Crystal record: CsK3Ac4Cl16 (R-3m)

CsK3Ac4Cl16 was modelled from KAcCl4 (P4/mmm) by rearranging the K and Ac atoms into a pattern of space group Fd-3m, then replacing 25% of the K by Cs in an ordered pattern.

Method
VASP relaxed the cell in HSE06, with PBE PAW potentials (Cl, K_sv, Cs_sv, Ac), a 450 eV cutoff, Gaussian smearing of 0.02 eV, 25% exact exchange screened at 0.2 1/Å, and energies, forces and stresses corrected to twice the k-points along each axis by r2SCAN's change. A copy was also relaxed with r2SCAN (VASP) and the machine-learned potential PET-MAD-S 1.6.

Computing times, on virtual CPUs of a shared Intel Xeon server
Method | k-points | One run
HSE06 (VASP) | 2×2×2 | 15 min on 16 CPUs
r2SCAN (VASP) | 3×3×3 | 5 min on 8 CPUs
PET-MAD-S 1.6 | n/a | under 1 s on 1 CPU
One run is the wall time to compute the 24-atom cell from scratch, at fixed geometry with those k-points, plus any analysis of its bands, orbitals and charges, which differs between methods. Semilocal runs correct the energies, forces and stresses of HSE06 (VASP) for a coarse k-mesh, and a single run's time leaves them out.

Spin-orbit coupling is left out of the properties listed below, though the crystal holds Ac. The HSE06 k-mesh is coarse, which can put its gap about 0.05 eV off.

Properties
Property | HSE06 | r2SCAN | PET-MAD-S 1.6
Band gap (eV) | 5.15 | 4.33 | n/a
Formation energy (eV/atom) | −2.450 | −2.613 | −2.577
Volume per atom (Å³) | 32.48 | 32.17 | 31.90
Bulk modulus (GPa) | n/a | n/a | 27

In HSE06 the gap is direct in this ordered cell; the valence edge is mainly Cl p; the conduction edge is mainly Ac d.

Stability
At 0 K, PET-MAD-S 1.6 finds no imaginary vibration at the zone centre.

Structure
{"space_group": "R-3m (No. 166, hexagonal axes)", "abc_angstrom": [10.362, 10.362, 25.147], "angles": [90, 90, 120], "sites": [["Cl", "18h", 0.3705, 0.1853, 0.0357], ["Cl", "18h", 0.0317, 0.5158, 0.1175], ["Cl", "6c", 0, 0, 0.134], ["Cl", "6c", 0, 0, 0.3753], ["Cs", "3a", 0, 0, 0], ["K", "9d", 0, 0.5, 0.5], ["Ac", "9e", 0, 0.5, 0], ["Ac", "3b", 0, 0, 0.5]]}